Crystal record: Sc2Co3Ir3B4 (Cmmm)

This crystal was modelled from ScIr3B2 (P6/mmm) by replacing 50% of the Ir by Co in an ordered pattern.

Method
The geometry is from r2SCAN (our DFT code, 500 eV cutoff) under symmetry constraints. Values from the hybrid HSE06 (our DFT code) and PBEsol (our DFT code) follow a separate relaxation.

Computing times, on virtual CPUs of a shared AMD EPYC server
Method | k-points | One run
r2SCAN (our DFT code) | 6×6×5 | 71 s on 1 CPU
r2SCAN (VASP) | 6×6×5 | not given
PBEsol (our DFT code) | 6×6×5 | 38 s on 1 CPU
LAK (VASP) | 6×6×5 | not given
HSE03 (our DFT code) | 6×6×5 | 84 s on 4 CPUs
HSE06 (our DFT code) | 6×6×5 | 96 s on 4 CPUs
One run is the wall time to compute the 12-atom cell from scratch, at fixed geometry with those k-points, plus any analysis of its bands, orbitals and charges, which differs between methods.

The properties listed below are for a state with no moment on Co. HSE06 tends to make a metal's bands too wide and its moments too large, so a GGA is often nearer to measurement. The density of states is a broadened average over interpolated bands, and can be 20% or more from the value at the Fermi level itself.

Structure
The crystal is orthorhombic (Cmmm). Its primitive cell in extended XYZ format, in Å:
12
Lattice="5.1286 0.046 0 -2.5245 4.4645 0 0 0 6.0462" pbc="T T T"
B -0.003 3.009 0.042
B -0.003 3.009 2.981
B 2.608 1.502 0.042
B 2.608 1.502 2.981
Sc 0 0 0.01
Sc 0 0 3.013
Co 2.564 0.023 1.512
Co 1.302 2.255 4.535
Co -1.262 2.232 1.512
Ir 2.564 0.023 4.535
Ir 1.302 2.255 1.512
Ir -1.262 2.232 4.535

Stability
At 0 K, PBEsol finds it unstable, with imaginary vibration at the zone centre (down to 80i cm⁻¹), though HSE06 finds no imaginary vibration at the zone centre.

Properties
Formation energy (eV/atom): r2SCAN gives −0.570, HSE06 gives −0.544, PBEsol gives −0.608
Volume per atom (Å³): r2SCAN gives 11.60, HSE06 gives 11.50, PBEsol gives 11.46
Bulk modulus (GPa): HSE06 gives 257, PBEsol gives 256
Density of states within 0.4 eV of E_F (states/eV per atom): r2SCAN gives 0.45, HSE06 gives 0.25, PBEsol gives 0.51
Shear modulus (GPa): HSE06 gives 141, PBEsol gives 127

It has no band gap in r2SCAN, and the states at the Fermi level are mainly Co d and Ir d. It has none in HSE03 or HSE06 either. GAM in the program VASP disagrees on the formation energy, giving −0.372 eV/atom.